Relaxed structures: WSeS

In a sheet of WSeS, every W atom was replaced by Nb, Mo or Ta. Each began in the structure of WSeS, and the atoms and the in-plane lattice relaxed within its symmetry.

A sheet of WSeS, relaxed in r2SCAN+SOC (our DFT code):
3
Lattice="3.2459 0 0 -1.6229 2.811 0 0 0 16.2592" pbc="T T F"
S 1.623 0.937 6.518
W 0 1.874 8.044
Se 1.623 0.937 9.739

A sheet of NbSeS, relaxed in PBE (our DFT code):
3
Lattice="3.4135 0 0 -1.7067 2.9562 0 0 0 16.2875" pbc="T T F"
S 1.707 0.985 6.537
Nb 0 1.971 8.037
Se 1.707 0.985 9.769

A sheet of NbSeS, relaxed in r2SCAN+SOC (our DFT code):
3
Lattice="3.418 0 0 -1.709 2.9601 0 0 0 16.2875" pbc="T T F"
S 1.709 0.987 6.549
Nb 0 1.973 8.041
Se 1.709 0.987 9.753

A sheet of TaSeS, relaxed in PBE (our DFT code):
3
Lattice="3.4068 0 0 -1.7034 2.9503 0 0 0 16.2875" pbc="T T F"
S 1.703 0.983 6.534
Ta 0 1.967 8.041
Se 1.703 0.983 9.767

A sheet of TaSeS, relaxed in PBEsol (GPAW):
3
Lattice="3.3615 0 0 -1.6807 2.9111 0 0 0 16.2875" pbc="T T F"
S 1.681 0.97 6.538
Ta 0 1.941 8.043
Se 1.681 0.97 9.762

A sheet of TaSeS, relaxed in r2SCAN+SOC (our DFT code):
3
Lattice="3.4019 0 0 -1.701 2.9462 0 0 0 16.2875" pbc="T T F"
S 1.701 0.982 6.548
Ta 0 1.964 8.044
Se 1.701 0.982 9.75
